Relaxed structures: In4Se3S

The amount of Pb in strained In4Se3S was varied, by putting it in place of one In atom (site 4 of 4) in cells of 32 and 8 atoms. In each cell the atoms and the lattice normal to the strained plane relaxed.

In4Se3S (P3m1), under +1% of biaxial strain in the (0001) plane, relaxed in PBE+D3(BJ) (VASP):
{"group": "P3m1", "cell": {"a": 4.035, "c": 16.503}, "sites": [["In", "1a", 0, 0, 0.1679], ["In", "1a", 0, 0, 0.3372], ["In", "1c", "2/3", "1/3", 0.6597], ["In", "1c", "2/3", "1/3", 0.8295], ["S", "1a", 0, 0, 0.5936], ["Se", "1a", 0, 0, 0.9074], ["Se", "1c", "2/3", "1/3", 0.0898], ["Se", "1c", "2/3", "1/3", 0.4149]]}

Pb substituting for In (site 4 of 4) in In4Se3S (P3m1), under +1% of biaxial strain in the (0001) plane, 6.25% Pb, spin-polarized, relaxed in PBE+D3(BJ) (VASP):
{"group": "P3m1", "cell": {"a": 8.07, "c": 16.67}, "sites": [["In", "1a", 0, 0, 0.8416], ["In", "1c", "2/3", "1/3", 0.1678], ["In", "1c", "2/3", "1/3", 0.3352], ["In", "3d", 0.0004, 0.5002, 0.8286], ["In", "3d", 0.0033, 0.5016, 0.6605], ["In", "3d", 0.1669, 0.3337, 0.3363], ["In", "3d", 0.1669, 0.3338, 0.1686], ["Pb", "1a", 0, 0, 0.6566], ["S", "1c", "2/3", "1/3", 0.5969], ["S", "3d", 0.1766, 0.3531, 0.5895], ["Se", "1a", 0, 0, 0.0915], ["Se", "1a", 0, 0, 0.4133], ["Se", "1c", "2/3", "1/3", 0.9055], ["Se", "3d", 0.0006, 0.5003, 0.0908], ["Se", "3d", 0.1719, 0.3438, 0.91], ["Se", "3d", 0.5005, 0.001, 0.4129]]}

Pb substituting for In (site 4 of 4) in In4Se3S (P3m1), under +1% of biaxial strain in the (0001) plane, 25% Pb, spin-polarized, relaxed in PBE+D3(BJ) (VASP):
8
Lattice="-4.035 0 0 2.0175 -3.4944 0 0 0 16.2342" pbc="T T T"
Se -2.034 -0.571 1.469
In -2.034 -2.901 2.756
In -2.034 -2.901 5.555
Se -2.034 -0.571 6.823
S -0.016 -1.736 9.379
Pb -2.034 -2.901 10.806
In -2.034 -0.571 13.434
Se -2.034 -2.901 14.783
